Tetragonal ZrTi2Ni3Ge3 from first principles

ZrTi2Ni3Ge3 was derived from ZrTi2Pt3Ge3 (I-4m2; itself made from TiPtGe by substitution) by replacing Pt by Ni.

Method
The geometry is from r2SCAN (VASP, 500 eV cutoff) under symmetry constraints. Values from PBEsol (VASP), the machine-learned potential MACE-MPA-0 and TPSS (VASP) follow a separate relaxation.

Computing times, on virtual CPUs of a shared Intel Xeon server
Method | k-points | One run
r2SCAN (VASP) | 6×6×6 | not given
r2SCAN (GPAW) | 6×6×6 | 14 min on 8 CPUs
PBEsol (VASP) | 6×6×6 | not given
TPSS (VASP) | 6×6×6 | not given
MACE-MPA-0 | n/a | under 1 s on 1 CPU
One run is the wall time to compute the 9-atom cell from scratch, at fixed geometry with those k-points, plus any analysis of its bands, orbitals and charges, which differs between methods.

The properties listed below are for a state with no moment on Ni.

Properties
Property | r2SCAN | PBEsol | MACE-MPA-0 | TPSS
Band gap (eV) | 0.69 | 0.61 | n/a | 0.56
Formation energy (eV/atom) | −0.776 | −0.763 | −0.662 | n/a
Volume per atom (Å³) | 15.47 | 15.22 | 15.77 | 15.40
Bulk modulus (GPa) | n/a | 156 | 142 | n/a
Harmonic-mean hole mass (m_e) | 0.71 | 0.99 | n/a | n/a
Shear modulus (GPa) | n/a | 88 | 69 | n/a
Debye temperature from elasticity (K) | n/a | 473 | 421 | n/a
Highest TO phonon at Γ (cm⁻¹) | n/a | 306 | 260 | n/a

In r2SCAN the gap is indirect; the valence edge is mainly Ti d; the conduction edge is mainly Ni d and Ti d.

Stability
At 0 K, PBEsol finds no imaginary vibration at the zone centre.

Structure
data_ZrTi2Ni3Ge3
_symmetry_space_group_name_H-M 'I-4m2'
_symmetry_Int_Tables_number 119
_cell_length_a 4.036
_cell_length_b 4.036
_cell_length_c 17.086
_cell_angle_alpha 90
_cell_angle_beta 90
_cell_angle_gamma 90
loop_
_atom_site_label
_atom_site_fract_x
_atom_site_fract_y
_atom_site_fract_z
Ti1 0 0 0.3326
Ge1 0 0 0.5
Ge2 0 0 0.1699
Zr1 0 0 0
Ni1 0 0.5 0.0883
Ni2 0.5 0 0.25